Relaxed structures: Cu2ZnGeTe4

In Cu2ZnGeTe4, every Cu atom was replaced by Li, Ag or Au. Each began in the structure of Cu2ZnGeTe4, and the atoms and the lattice relaxed within its symmetry.

Li2ZnGeTe4 (I-42m), relaxed in r2SCAN:
{"group": "I-42m", "cell": {"a": 6.052, "c": 12.893}, "sites": [["Ge", "2b", 0, 0, 0.5], ["Li", "4d", 0, 0.5, 0.25], ["Te", "8i", 0.245, 0.245, 0.6206], ["Zn", "2a", 0, 0, 0]]}
